Computed properties of Nb2TiVO8 (Cm)

The starting structure is that of TiO2 (C2/m), with 1/2 of the Ti replaced by Nb and 1/4 of the Ti replaced by V in one ordered arrangement.

We optimised the atoms and lattice with plane-wave PBEsol in VASP, keeping the symmetry. For comparison we relaxed it with the machine-learned potential MACE-MPA-0.

Computing times, on virtual CPUs of a shared server
Method | k-points | One run
PBEsol (VASP) | 8×8×5 | 3.6 min on 12 CPUs
MACE-MPA-0 | n/a | under 1 s on 1 CPU
One run is the wall time to compute the 12-atom cell from scratch, at fixed geometry with those k-points, plus any analysis of its bands, orbitals and charges, which differs between methods.

The density of states is a broadened average over interpolated bands, and can be 20% or more from the value at the Fermi level itself. PBEsol often misses the gap of magnetic compounds like this one. The spins were started parallel, and another order may lie lower. The k-mesh alone can make changes of about 3% in the density of states, so its trend here is hardly resolved. A review of the runs doubts the density of states, as the average over energy may be far from the value at the Fermi level itself, and can even change the other way.

Property | PBEsol | MACE-MPA-0
Formation energy (eV/atom) | −2.716 | n/a
Spin moment per atom (μB) | 0.18 | n/a
Volume per atom (Å³) | 12.53 | 13.47
Density of states within 0.4 eV of E_F (states/eV per atom) | 0.40 | n/a

It has no band gap in PBEsol, and the states at the Fermi level are mainly V d and Nb d.

At 0 K, MACE-MPA-0 finds it unstable, with imaginary vibration at the zone centre (down to 124i cm⁻¹).

data_Nb2TiVO8
_symmetry_space_group_name_H-M 'Cm'
_symmetry_Int_Tables_number 8
_cell_length_a 12.246
_cell_length_b 3.9
_cell_length_c 6.575
_cell_angle_alpha 90
_cell_angle_beta 106.79
_cell_angle_gamma 90
loop_
_atom_site_label
_atom_site_fract_x
_atom_site_fract_y
_atom_site_fract_z
O1 0.0591 0 0.3601
O2 0.6326 0 0.698
O3 0.1432 0 0.0057
O4 0.9434 0 0.637
O5 0.7331 0 0.3545
O6 0.8535 0 0.9948
O7 0.2617 0 0.6465
O8 0.3794 0 0.3231
Ti1 0.1002 0 0.7019
V1 0.7954 0 0.7016
Nb1 0.204 0 0.2918
Nb2 0.8945 0 0.2849